Relaxed structures: Fe3CoB2

A uniaxial stress strained Fe3CoB2 along [010]. Positive strain is tensile. Indices refer to the conventional cell of the ordered crystal (Fmm2). On the tetragonal axes of the simpler crystal in which Fe and Co aren't told apart, [010] is of the type <110>. The atoms and the rest of the lattice relaxed, so that the only stress is the imposed one.

Fe3CoB2 (Fmm2), +0.8% uniaxial strain along [010], spin-polarized, relaxed in PBE:
{"group": "Fmm2", "cell": {"a": 4.203, "b": 7.142, "c": 7.134}, "sites": [["B", "8b", 0.25, 0.25, 0.251], ["Co", "4a", 0, 0, 0.3319], ["Fe", "4a", 0, 0, 0.6648], ["Fe", "8c", 0, 0.1657, 0.0007]]}

Fe3CoB2 (Fmm2), +1.6% uniaxial strain along [010], spin-polarized, relaxed in PBE:
{"group": "Fmm2", "cell": {"a": 4.194, "b": 7.199, "c": 7.121}, "sites": [["B", "8b", 0.25, 0.25, 0.251], ["Co", "4a", 0, 0, 0.3318], ["Fe", "4a", 0, 0, 0.665], ["Fe", "8c", 0, 0.1653, 0.0007]]}

Fe3CoB2 (Fmm2), +2.4% uniaxial strain along [010], spin-polarized, relaxed in PBE:
{"group": "Fmm2", "cell": {"a": 4.185, "b": 7.255, "c": 7.11}, "sites": [["B", "8b", 0.25, 0.25, 0.2509], ["Co", "4a", 0, 0, 0.3317], ["Fe", "4a", 0, 0, 0.6652], ["Fe", "8c", 0, 0.165, 0.0006]]}

Fe3CoB2 (Fmm2), +2.4% uniaxial strain along [010], other dimensions held, spin-polarized, relaxed in PBE:
{"group": "Fmm2", "cell": {"a": 4.211, "b": 7.255, "c": 7.147}, "sites": [["B", "8b", 0.25, 0.25, 0.251], ["Co", "4a", 0, 0, 0.3314], ["Fe", "4a", 0, 0, 0.6653], ["Fe", "8c", 0, 0.1655, 0.0007]]}
